FeCoV2O6 (P-1)

The starting structure is that of LaFeO3 (P-1), with the Fe on one of its sites replaced by Co, and La replaced by V.

VASP relaxed the atoms and the lattice in PBE+U, with PBE PAW potentials (O, V_pv, Fe_pv, Co), a 520 eV cutoff, Gaussian smearing of 0.05 eV, U = 3.25 eV on V d, U = 5.3 eV on Fe d, U = 3.32 eV on Co d and 5×6×5 k-points along the computed cell's own vectors. r2SCAN was run once at that geometry, with no U, from the same starting spins. The spins are collinear and spin–orbit coupling is left out, so no moment has an orbital part. An atom's moment is the part within a sphere round it, so the atoms' moments needn't add up to the cell's. In a test, such moments on V to Ni lay typically 0.2 to 0.4 μB from measured ordered moments. In a test, a search of spin orders like the one below ended with antiparallel spins for three in four known antiferromagnets, and with parallel ones for seven in eight ferromagnets.

Computing times, on virtual CPUs of a shared Intel Xeon server
Method | k-points | Work | Runs | Total CPU time
PBE+U (VASP) | 5×6×5 | 1 cell of 10 atoms, relaxed | 21 | 22 h
r2SCAN (VASP) | 5×6×5 | 1 cell of 10 atoms, fixed geometry | 1 | 74 min
A total includes any relaxation, mostly from another method's geometry, and further runs for band edges, spin states, other properties or references, whose cells and meshes can differ.

The atoms moved far, or the cell changed much in shape, as it relaxed. So its bonds may not be those of the starting structure. The PBE+U formation energy is against the pure elements, each relaxed by the same method but with no U on V, Fe or Co. It includes the fitted corrections of Wang et al. (2021) that the Materials Project uses: −0.687 eV for each O, −1.700 eV for each V, −2.256 eV for each Fe and −1.638 eV for each Co. In a test on known compounds, such values lay typically 0.05 eV per atom from measured enthalpies, and over 0.18 in one case of ten. It doesn't show whether the crystal is stable against other compounds.

The crystal is triclinic, P-1 (No. 2), with a = 5.064 Å, b = 5.164 Å, c = 5.848 Å, α = 64.8°, β = 66.2°, γ = 61.3°. These and the sites are of the conventional cell, and the computed one has 10 atoms.

Element | Site | Position | Spin moment in PBE+U (μB) | Spin moment in r2SCAN (μB)
O | 2i | 0.1827, 0.9196, 0.2943 | 0.00 | −0.03
O | 2i | 0.5695, 0.2122, 0.2928 | −0.03 | −0.05
O | 2i | 0.0935, 0.4069, 0.7076 | 0.02 | 0.01
V | 2i | 0.1847, 0.1945, 0.4446 | 1.01 | 1.10
Fe | 1a | 0, 0, 0 | −3.72 | −3.75
Co | 1h | 1/2, 1/2, 1/2 | 2.69 | 2.62

Property | Method and value
Net spin moment of the 10-atom cell | PBE+U gives 1.00 μB, r2SCAN gives 1.00 μB
Formation energy | PBE+U gives −2.017 eV/atom
Volume | PBE+U gives 11.74 Å³ per atom

In PBE+U the state given has antiparallel spins that don't cancel, and a gap at the computed k-points. Its spins started with sizes of 3 μB on V, 5 μB on Fe and 4 μB on Co. The crystal was first relaxed from a start with parallel spins, and two other patterns of signs were then tried at that geometry. The lower lay 15 meV per atom of Co, Fe or V below the first state, so it was relaxed in its turn and is the one given. The first had parallel spins, with a net moment of 9.00 μB for this cell. An order that wasn't tried may lie lower. The same was done from low starting moments on Co, which ended 66 meV per atom higher, with up to 0.9 μB on Co. The relaxation kept the symmetry of the atoms and their starting spins. Any distortions of under 0.02 Å were then averaged out.